Trigonal Zn2Hg2Nb2O9 from first principles

Zn2Hg2Nb2O9 was modelled from Zn4Nb2O9 (P-3c1) by replacing 50% of the Zn by Hg in an ordered pattern.

We optimised the atoms and lattice with plane-wave PBE in VASP, keeping the symmetry. We then ran the hybrid PBE0@PBE (GPAW) and LAK (VASP) on the result.

Computing times, on virtual CPUs of a shared server
Method | k-points | One run
PBE (VASP) | 5×5×2 | not given
LAK (VASP) | 5×5×2 | not given
PBE0@PBE (GPAW) | 3×3×1 | 8 min on 16 CPUs
One run is the wall time to compute the 30-atom cell from scratch, at fixed geometry with those k-points, plus any analysis of its bands, orbitals and charges, which differs between methods.

Spin-orbit coupling is left out of the properties listed below, though the crystal holds Hg.

data_Zn2Hg2Nb2O9
_symmetry_space_group_name_H-M 'P3c1'
_symmetry_Int_Tables_number 158
_cell_length_a 5.486
_cell_length_b 5.486
_cell_length_c 14.575
_cell_angle_alpha 90
_cell_angle_beta 90
_cell_angle_gamma 120
loop_
_atom_site_label
_atom_site_fract_x
_atom_site_fract_y
_atom_site_fract_z
O1 0.0489 0.2917 0.249
O2 0.3305 0.2732 0.0794
O3 0.3237 0.3183 0.4081
Hg1 0.3333 0.6667 0.0256
Zn1 0.6667 0.3333 0.4845
Zn2 0.3333 0.6667 0.302
Hg2 0.6667 0.3333 0.2307
Nb1 0 0 0.3595
Nb2 0 0 0.1384

Nb has 6 O at 1.89 to 2.19 Å; Zn has 6 O at 2.01 to 2.44 Å.

Property | Method and value
Band gap (eV) | PBE gives 1.53, PBE0@PBE gives 3.88, LAK gives 2.07
Formation energy (eV/atom) | PBE gives −1.643
Volume per atom (Å³) | PBE gives 12.66
Harmonic-mean electron mass (m_e) | PBE gives 0.350
Harmonic-mean hole mass (m_e) | PBE gives 1.09

In PBE the gap is direct; the valence edge is mainly O p. The machine-learned potential MACE-MPA-0 has no result, as it relaxes the crystal to another structure.